Relaxed structures: Nb3Ge

In Nb3Ge, one Ge atom in 8 was replaced by As or Bi. All runs used one cell of 32 atoms, in which the atoms and the lattice relaxed.

As substituting for Ge in Nb3Ge (Pm-3n), 1 in 8, relaxed in PBE (Quantum ESPRESSO):
{"group": "Im-3", "cell": {"a": 10.311}, "sites": [["As", "2a", 0, 0, 0], ["Ge", "6b", 0, 0, 0.5], ["Ge", "8c", 0.25, 0.25, 0.25], ["Nb", "24g", 0, 0.1248, 0.2495], ["Nb", "24g", 0, 0.3755, 0.2508]]}

Bi substituting for Ge in Nb3Ge (Pm-3n), 1 in 8, relaxed in PBE (Quantum ESPRESSO):
{"group": "Im-3", "cell": {"a": 10.374}, "sites": [["Bi", "2a", 0, 0, 0], ["Ge", "6b", 0, 0, 0.5], ["Ge", "8c", 0.25, 0.25, 0.25], ["Nb", "24g", 0, 0.1272, 0.2585], ["Nb", "24g", 0, 0.375, 0.249]]}
